Relaxed structures: B

In pure B, one B atom in 48 (6-fold site) was replaced by Li or Fe. All runs used one cell of 48 atoms, in which the atoms and the lattice relaxed.

Li substituting for B (6-fold site) in B (R-3m), 1 in 48, relaxed in HSE06:
48
Lattice="0.0638 5.6339 4.205 -4.8472 -2.8722 4.205 4.8178 -2.7815 4.2309" pbc="T T T"
B 0.906 -0.523 1.674
B -1.025 -0.61 1.783
B 0.016 1.193 1.783
B 1.411 -0.815 3.238
B -1.52 -0.975 3.474
B 0.084 1.804 3.474
B -2.452 -3.245 4.915
B -0.644 -0.659 4.888
B -3.996 -0.519 4.927
B 0.249 0.887 4.888
B -1.548 3.72 4.927
B 1.584 3.746 4.915
B 2.339 -3.177 4.984
B 3.921 -0.437 4.984
Li 1.657 -0.957 5.057
B -1.288 0.744 5.881
B -1.045 -3.394 6.048
B -3.392 0.813 5.971
B -2.4 2.531 5.971
B 2.417 2.602 6.048
B 0.939 -3.363 6.078
B 0.015 -1.715 6.132
B 1.493 0.845 6.132
B 3.382 0.868 6.078
B -2.485 -2.533 6.546
B 0.951 3.418 6.546
B -1.39 -0.851 6.592
B -3.379 -0.84 6.571
B 0.042 1.629 6.592
B -0.963 3.347 6.571
B 2.407 -2.554 6.688
B 3.415 -0.807 6.688
B 1.408 -0.813 6.867
B -1.685 -3.684 7.695
B 1.54 -3.717 7.716
B -3.936 0.461 7.653
B -0.868 0.501 7.666
B 3.989 0.525 7.716
B -2.367 3.179 7.653
B 2.348 3.302 7.695
B -0.042 -1.001 7.759
B 0.846 0.537 7.759
B -0.064 -1.801 9.208
B -1.547 0.893 9.162
B 1.528 0.956 9.208
B -0.015 -1.164 10.863
B -1.009 0.582 10.859
B 1 0.595 10.863

Li substituting for B (6-fold site) in B (R-3m), 1 in 48, relaxed in PBEsol:
48
Lattice="0.0597 5.6346 4.2116 -4.8498 -2.869 4.2116 4.8105 -2.7773 4.2269" pbc="T T T"
B 0.901 -0.52 1.665
B -1.021 -0.604 1.786
B 0.012 1.186 1.786
B 1.422 -0.821 3.223
B -1.518 -0.969 3.48
B 0.08 1.799 3.48
B -2.451 -3.243 4.918
B -0.662 -0.647 4.908
B -3.999 -0.519 4.936
B 0.229 0.897 4.908
B -1.55 3.723 4.936
B 1.583 3.744 4.918
B 2.333 -3.17 4.983
B 3.912 -0.435 4.983
Li 1.64 -0.947 5.054
B -1.31 0.756 5.887
B -1.044 -3.39 6.049
B -3.393 0.817 5.98
B -2.404 2.53 5.98
B 2.414 2.599 6.049
B 0.926 -3.354 6.076
B 0.004 -1.714 6.14
B 1.487 0.853 6.14
B 3.367 0.875 6.076
B -2.487 -2.525 6.548
B 0.943 3.417 6.548
B -3.382 -0.841 6.581
B -1.406 -0.846 6.597
B 0.029 1.641 6.597
B -0.963 3.349 6.581
B 2.395 -2.542 6.688
B 3.399 -0.803 6.688
B 1.408 -0.813 6.88
B -1.689 -3.68 7.696
B 1.531 -3.711 7.717
B -3.939 0.461 7.66
B -0.883 0.51 7.668
B 3.979 0.53 7.717
B -2.369 3.181 7.66
B 2.343 3.303 7.696
B -0.055 -0.996 7.763
B 0.835 0.545 7.763
B -0.076 -1.793 9.215
B -1.548 0.894 9.173
B 1.515 0.962 9.215
B -0.026 -1.152 10.872
B -1.009 0.582 10.871
B 0.984 0.598 10.872

Li substituting for B (6-fold site) in B (R-3m), 1 in 48, relaxed in r2SCAN:
48
Lattice="0.0565 5.6619 4.2185 -4.8751 -2.8799 4.2185 4.8353 -2.7917 4.231" pbc="T T T"
B 0.907 -0.524 1.668
B -1.033 -0.617 1.789
B 0.018 1.203 1.789
B 1.446 -0.835 3.215
B -1.528 -0.974 3.489
B 0.079 1.81 3.489
B -2.468 -3.258 4.922
B -0.668 -0.645 4.911
B -4.023 -0.514 4.941
B 0.224 0.901 4.911
B -1.567 3.74 4.941
B 1.588 3.766 4.922
B 2.346 -3.189 4.985
B 3.935 -0.437 4.985
Li 1.651 -0.953 5.059
B -1.308 0.755 5.904
B -3.424 0.823 5.994
B -2.425 2.554 5.994
B -1.058 -3.408 6.057
B 0.938 -3.365 6.083
B 0.001 -1.713 6.144
B 1.484 0.856 6.144
B 3.383 0.87 6.083
B 2.422 2.62 6.057
B -2.5 -2.54 6.556
B -3.406 -0.838 6.593
B -1.406 -0.843 6.61
B 0.027 1.639 6.61
B -0.978 3.369 6.593
B 0.95 3.435 6.556
B 2.413 -2.562 6.693
B 3.425 -0.809 6.693
B 1.4 -0.808 6.886
B -1.696 -3.7 7.708
B 1.544 -3.724 7.73
B -3.97 0.465 7.678
B -0.882 0.509 7.691
B 3.997 0.525 7.73
B -2.387 3.205 7.678
B 2.357 3.319 7.708
B -0.055 -0.996 7.779
B 0.835 0.546 7.779
B -0.08 -1.804 9.226
B -1.567 0.905 9.181
B 1.522 0.971 9.226
B -0.035 -1.168 10.886
B -1.022 0.59 10.882
B 0.994 0.614 10.886

Fe substituting for B (6-fold site) in B (R-3m), 1 in 48, spin-polarized, relaxed in HSE06:
48
Lattice="0.0407 5.6289 4.2444 -4.8545 -2.8497 4.2444 4.8011 -2.7719 4.2343" pbc="T T T"
B 0.93 -0.537 1.654
B -1.022 -0.574 1.808
B -0.014 1.172 1.808
B 1.446 -0.835 3.206
B -1.52 -0.96 3.513
B 0.071 1.797 3.513
B -2.443 -3.231 4.924
B 1.576 3.731 4.924
B 2.307 -3.122 5.016
B -0.694 -0.602 4.95
B -4.032 -0.523 4.97
B 3.857 -0.437 5.016
B 0.174 0.902 4.95
B -1.563 3.753 4.97
Fe 1.492 -0.861 5.058
B -3.422 0.807 6.025
B -1.355 0.782 5.978
B -2.409 2.56 6.025
B -1.035 -3.382 6.068
B 0.908 -3.348 6.112
B 3.354 0.888 6.112
B 2.411 2.587 6.068
B 0.019 -1.686 6.18
B 1.47 0.826 6.18
B -2.479 -2.528 6.543
B 0.95 3.411 6.543
B -3.412 -0.846 6.624
B -1.423 -0.83 6.623
B 0.007 1.648 6.623
B -0.974 3.378 6.624
B 2.388 -2.528 6.733
B 3.384 -0.804 6.733
B 1.404 -0.811 6.984
B -1.693 -3.668 7.705
B -3.95 0.467 7.706
B -0.897 0.518 7.729
B -2.38 3.187 7.706
B 2.33 3.3 7.705
B 1.515 -3.701 7.758
B -0.074 -0.979 7.828
B 3.962 0.538 7.758
B 0.811 0.553 7.828
B -1.561 0.902 9.229
B -0.112 -1.784 9.271
B 1.489 0.989 9.271
B -0.039 -1.141 10.931
B -1.025 0.592 10.941
B 0.968 0.604 10.931

Fe substituting for B (6-fold site) in B (R-3m), 1 in 48, spin-polarized, relaxed in PBEsol:
48
Lattice="0.0479 5.6204 4.2369 -4.8435 -2.8517 4.2369 4.7898 -2.7654 4.2321" pbc="T T T"
B 0.915 -0.528 1.662
B -1.013 -0.572 1.799
B -0.011 1.163 1.799
B 1.425 -0.823 3.226
B -1.506 -0.964 3.503
B 0.082 1.786 3.503
B -2.441 -3.227 4.921
B -0.672 -0.615 4.942
B 0.196 0.89 4.942
B 1.575 3.727 4.921
B 2.298 -3.116 5.01
B -4.021 -0.526 4.957
B 3.847 -0.432 5.01
B -1.555 3.745 4.957
Fe 1.571 -0.907 5.099
B -3.405 0.806 6.007
B -1.353 0.781 5.958
B -2.401 2.546 6.007
B -1.033 -3.381 6.064
B 0.891 -3.344 6.104
B 3.341 0.9 6.104
B 2.411 2.585 6.064
B 0.029 -1.703 6.17
B 1.489 0.826 6.17
B -2.477 -2.517 6.536
B 0.941 3.403 6.536
B -3.396 -0.85 6.606
B -1.424 -0.835 6.601
B 0.011 1.651 6.601
B -0.962 3.367 6.606
B 2.377 -2.509 6.712
B 3.361 -0.804 6.712
B 1.418 -0.819 7.008
B -1.702 -3.658 7.705
B 1.515 -3.692 7.745
B -3.934 0.459 7.689
B -0.898 0.518 7.709
B 3.955 0.534 7.745
B -2.365 3.177 7.689
B 2.317 3.303 7.705
B -0.081 -0.98 7.81
B 0.808 0.56 7.81
B -1.553 0.897 9.219
B -0.113 -1.78 9.258
B 1.485 0.988 9.258
B -0.034 -1.13 10.922
B -1.012 0.585 10.938
B 0.962 0.594 10.922
